V6IrGe (Pm-3)

The starting structure is a calculated one, made by putting other elements into a structure from the Materials Project or the Crystallography Open Database and relaxing it with the learned potential PET-OMat.

Method
r2SCAN: meta-GGA DFT (our DFT code), gave the structure
HSE06: hybrid DFT (our DFT code), relaxed for itself

Computing times, on virtual CPUs of a shared AMD EPYC server
Method | k-points | One run
r2SCAN (our DFT code) | 8×8×8 | 32 s on 1 CPU
SCAN (VASP) | 8×8×8 | not given
r2SCAN-L (VASP) | 8×8×8 | not given
HSE06 (our DFT code) | 7×7×7 | 32 s on 6 CPUs
HISS (our DFT code) | 7×7×7 | 29 s on 6 CPUs
One run is the wall time to compute the 8-atom cell from scratch, at fixed geometry with those k-points, plus any analysis of its bands, orbitals and charges, which differs between methods.

The resistivity is only the part that phonons cause in a perfect, ordered crystal, by the Boltzmann equation with harmonic phonons and no thermal expansion. In tests, half of 74 compounds measured 1.1 to 2 times r2SCAN's value, or 1.2 to 2.1 times PBEsol's, in part from their defects. A quarter measured more, carbides often several times as much, and a few about a third less than was computed. Spin-orbit coupling is left out, and can matter with Ir: in tests with Ta, W, Re, Ir and Pt, leaving it out put the resistivity 4 to 36% low. With a mean free path under about 3 nm a real metal's resistivity begins to saturate. That is left out, and may be why PBEsol puts titanium's and vanadium's about 25% high. Vanadium's is 60% high in r2SCAN, which makes its coupling too strong. HSE06 tends to make a metal's bands too wide and its moments too large, so a GGA is often nearer to measurement.

Structure
The crystal is cubic (Pm-3). Its primitive cell in POSCAR format:
V6IrGe
1.0
4.7476 0 0
0 4.7476 0
0 0 4.7476
V Ge Ir
6 1 1
Direct
0.2475 0 0.5
0.7525 0 0.5
0.5 0.2475 0
0.5 0.7525 0
0 0.5 0.2475
0 0.5 0.7525
0.5 0.5 0.5
0 0 0

Properties
Formation energy (eV/atom): r2SCAN gives −0.452, HSE06 gives −0.502
Volume per atom (Å³): r2SCAN gives 13.38, HSE06 gives 13.18
Resistivity from phonons at 300 K (mean over directions), in μΩ cm: r2SCAN gives 99.1
Bulk modulus (GPa): HSE06 gives 238

It has no band gap in r2SCAN, and the states at the Fermi level are mainly V d. It has none in HSE06 or HISS either.

Stability
At 0 K, r2SCAN finds no imaginary vibration in a supercell of 216 atoms.